SnSeO5 (C2/c)

SnSeO5 was built from MnSeO5 (C2/c) by replacing Mn by Sn.

Method
We optimised the atoms and lattice with plane-wave r2SCAN in VASP, keeping the symmetry. We then ran the hybrid HSE06 (VASP) on the result. For comparison we relaxed it with PBEsol (VASP) and the machine-learned potential PET-OMat-S.

Computing times, on virtual CPUs of a shared AMD EPYC server
Method | k-points | One run
r2SCAN (VASP) | 7×7×6 | 2.6 min on 16 CPUs
PBEsol (VASP) | 7×7×6 | 96 s on 16 CPUs
OFR2 (VASP) | 7×7×6 | 2.7 min on 8 CPUs
HSE06 (VASP) | 4×4×3 | 29 min on 16 CPUs
PET-OMat-S | n/a | under 1 s on 1 CPU
One run is the wall time to compute the 14-atom cell from scratch, at fixed geometry with those k-points, plus any analysis of its bands, orbitals and charges, which differs between methods.

Structure
data_SnSeO5
_symmetry_space_group_name_H-M 'C2/c'
_symmetry_Int_Tables_number 15
_cell_length_a 6.996
_cell_length_b 8.791
_cell_length_c 7.185
_cell_angle_alpha 90
_cell_angle_beta 114.38
_cell_angle_gamma 90
loop_
_atom_site_label
_atom_site_fract_x
_atom_site_fract_y
_atom_site_fract_z
O1 0 0.0813 0.25
O2 0.1078 0.2202 0.6291
O3 0.3203 0.065 0.0783
Sn1 0 0 0
Se1 0 0.6734 0.25

Sn has 6 O at 1.93 to 2.15 Å; Se has 4 O at 1.65 Å.

Properties
Property | Method and value
Band gap (eV) | r2SCAN gives 2.47, HSE06 gives 3.66, PBEsol gives 1.83
Formation energy (eV/atom) | r2SCAN gives −1.083, PBEsol gives −1.031
Volume per atom (Å³) | r2SCAN gives 14.38, PBEsol gives 14.43, PET-OMat-S gives 15.02
Harmonic-mean electron mass (m_e) | r2SCAN gives 0.449, PBEsol gives 0.464

In r2SCAN the gap is direct; the valence edge is mainly O p; the conduction edge is mainly O p and Sn s.

Stability
At 0 K, PET-OMat-S finds it unstable against strain.